Relaxed structures: La2Pt2Pd4B

In La2Pt2Pd4B, one Pt atom in 8 was replaced by Ni or Zn. All runs used one cell of 36 atoms, in which the atoms and the lattice relaxed.

La2Pt2Pd4B (I4/mmm), relaxed in HISS:
{"group": "I4/mmm", "cell": {"a": 6.083, "c": 8.512}, "sites": [["B", "2a", 0, 0, 0], ["La", "4d", 0, 0.5, 0.25], ["Pd", "8h", 0.2387, 0.2387, 0.5], ["Pt", "4e", 0, 0, 0.2438]]}

La2Pt2Pd4B (I4/mmm), relaxed in HSE06:
{"group": "I4/mmm", "cell": {"a": 6.067, "c": 8.545}, "sites": [["B", "2a", 0, 0, 0], ["La", "4d", 0, 0.5, 0.25], ["Pd", "8h", 0.239, 0.239, 0.5], ["Pt", "4e", 0, 0, 0.2449]]}

Ni substituting for Pt in La2Pt2Pd4B (I4/mmm), 1 in 8, relaxed in r2SCAN:
{"group": "I4mm", "cell": {"a": 8.572, "c": 17.067}, "sites": [["B", "2a", 0, 0, 0.0024], ["B", "2a", 0, 0, 0.4982], ["B", "4b", 0, 0.5, 0.2516], ["La", "8c", 0.2481, 0.2481, 0.1249], ["La", "8c", 0.2495, 0.2495, 0.8749], ["Ni", "2a", 0, 0, 0.1189], ["Pd", "8d", 0, 0.236, 0.2481], ["Pd", "8d", 0, 0.2376, 0.7494], ["Pd", "8d", 0, 0.26, 0.0016], ["Pd", "8d", 0, 0.2619, 0.5006], ["Pt", "2a", 0, 0, 0.375], ["Pt", "2a", 0, 0, 0.6217], ["Pt", "2a", 0, 0, 0.8778], ["Pt", "4b", 0, 0.5, 0.128], ["Pt", "4b", 0, 0.5, 0.3744]]}

Ni substituting for Pt in La2Pt2Pd4B (I4/mmm), 1 in 8, relaxed in PBEsol:
{"group": "I4mm", "cell": {"a": 8.47, "c": 16.91}, "sites": [["B", "2a", 0, 0, 0.0036], ["B", "2a", 0, 0, 0.4983], ["B", "4b", 0, 0.5, 0.2513], ["La", "8c", 0.2477, 0.2477, 0.1249], ["La", "8c", 0.2497, 0.2497, 0.8748], ["Ni", "2a", 0, 0, 0.1217], ["Pd", "8d", 0, 0.2371, 0.2482], ["Pd", "8d", 0, 0.2381, 0.7494], ["Pd", "8d", 0, 0.2596, 0.0011], ["Pd", "8d", 0, 0.2609, 0.5006], ["Pt", "2a", 0, 0, 0.3736], ["Pt", "2a", 0, 0, 0.6233], ["Pt", "2a", 0, 0, 0.8771], ["Pt", "4b", 0, 0.5, 0.1263], ["Pt", "4b", 0, 0.5, 0.3756]]}

Ni substituting for Pt in La2Pt2Pd4B (I4/mmm), 1 in 8, relaxed in HSE06:
{"group": "I4mm", "cell": {"a": 8.552, "c": 17.1}, "sites": [["B", "2a", 0, 0, 0.0008], ["B", "2a", 0, 0, 0.4986], ["B", "4b", 0, 0.5, 0.2513], ["La", "8c", 0.2479, 0.2479, 0.1251], ["La", "8c", 0.2495, 0.2495, 0.8751], ["Ni", "2a", 0, 0, 0.1166], ["Pd", "8d", 0, 0.2378, 0.2489], ["Pd", "8d", 0, 0.2387, 0.7494], ["Pd", "8d", 0, 0.259, 0.0015], ["Pd", "8d", 0, 0.2608, 0.5006], ["Pt", "2a", 0, 0, 0.3759], ["Pt", "2a", 0, 0, 0.6213], ["Pt", "2a", 0, 0, 0.8774], ["Pt", "4b", 0, 0.5, 0.1284], ["Pt", "4b", 0, 0.5, 0.3737]]}

Zn substituting for Pt in La2Pt2Pd4B (I4/mmm), 1 in 8, relaxed in r2SCAN:
{"group": "I4mm", "cell": {"a": 8.659, "c": 16.883}, "sites": [["B", "2a", 0, 0, 0.0123], ["B", "2a", 0, 0, 0.4959], ["B", "4b", 0, 0.5, 0.2506], ["La", "8c", 0.2449, 0.2449, 0.6223], ["La", "8c", 0.2482, 0.2482, 0.8747], ["Pd", "8d", 0, 0.2362, 0.7497], ["Pd", "8d", 0, 0.2406, 0.2469], ["Pd", "8d", 0, 0.2586, 0.0012], ["Pd", "8d", 0, 0.263, 0.4977], ["Pt", "2a", 0, 0, 0.3716], ["Pt", "2a", 0, 0, 0.621], ["Pt", "2a", 0, 0, 0.8825], ["Pt", "4b", 0, 0.5, 0.1264], ["Pt", "4b", 0, 0.5, 0.374], ["Zn", "2a", 0, 0, 0.1446]]}

Zn substituting for Pt in La2Pt2Pd4B (I4/mmm), 1 in 8, relaxed in PBEsol:
{"group": "I4mm", "cell": {"a": 8.549, "c": 16.756}, "sites": [["B", "2a", 0, 0, 0.0125], ["B", "2a", 0, 0, 0.4967], ["B", "4b", 0, 0.5, 0.2506], ["La", "8c", 0.2459, 0.2459, 0.6224], ["La", "8c", 0.2485, 0.2485, 0.8747], ["Pd", "8d", 0, 0.2375, 0.7496], ["Pd", "8d", 0, 0.2416, 0.2474], ["Pd", "8d", 0, 0.2587, 0.0003], ["Pd", "8d", 0, 0.2613, 0.4981], ["Pt", "2a", 0, 0, 0.3708], ["Pt", "2a", 0, 0, 0.6231], ["Pt", "2a", 0, 0, 0.8807], ["Pt", "4b", 0, 0.5, 0.1248], ["Pt", "4b", 0, 0.5, 0.3753], ["Zn", "2a", 0, 0, 0.1447]]}

Zn substituting for Pt in La2Pt2Pd4B (I4/mmm), 1 in 8, relaxed in HISS:
{"group": "I4mm", "cell": {"a": 8.683, "c": 16.783}, "sites": [["B", "2a", 0, 0, 0.007], ["B", "2a", 0, 0, 0.4958], ["B", "4b", 0, 0.5, 0.2507], ["La", "8c", 0.243, 0.243, 0.6229], ["La", "8c", 0.2482, 0.2482, 0.8755], ["Pd", "8d", 0, 0.2372, 0.7502], ["Pd", "8d", 0, 0.2409, 0.2464], ["Pd", "8d", 0, 0.2574, 0.0028], ["Pd", "8d", 0, 0.2628, 0.4978], ["Pt", "2a", 0, 0, 0.3725], ["Pt", "2a", 0, 0, 0.6202], ["Pt", "2a", 0, 0, 0.8809], ["Pt", "4b", 0, 0.5, 0.1277], ["Pt", "4b", 0, 0.5, 0.3732], ["Zn", "2a", 0, 0, 0.1383]]}

Zn substituting for Pt in La2Pt2Pd4B (I4/mmm), 1 in 8, relaxed in HSE06:
{"group": "I4mm", "cell": {"a": 8.664, "c": 16.84}, "sites": [["B", "2a", 0, 0, 0.007], ["B", "2a", 0, 0, 0.496], ["B", "4b", 0, 0.5, 0.2508], ["La", "8c", 0.2433, 0.2433, 0.6228], ["La", "8c", 0.2483, 0.2483, 0.8755], ["Pd", "8d", 0, 0.2377, 0.7501], ["Pd", "8d", 0, 0.2414, 0.2466], ["Pd", "8d", 0, 0.2574, 0.0025], ["Pd", "8d", 0, 0.2622, 0.4978], ["Pt", "2a", 0, 0, 0.372], ["Pt", "2a", 0, 0, 0.621], ["Pt", "2a", 0, 0, 0.8801], ["Pt", "4b", 0, 0.5, 0.1272], ["Pt", "4b", 0, 0.5, 0.3738], ["Zn", "2a", 0, 0, 0.1391]]}
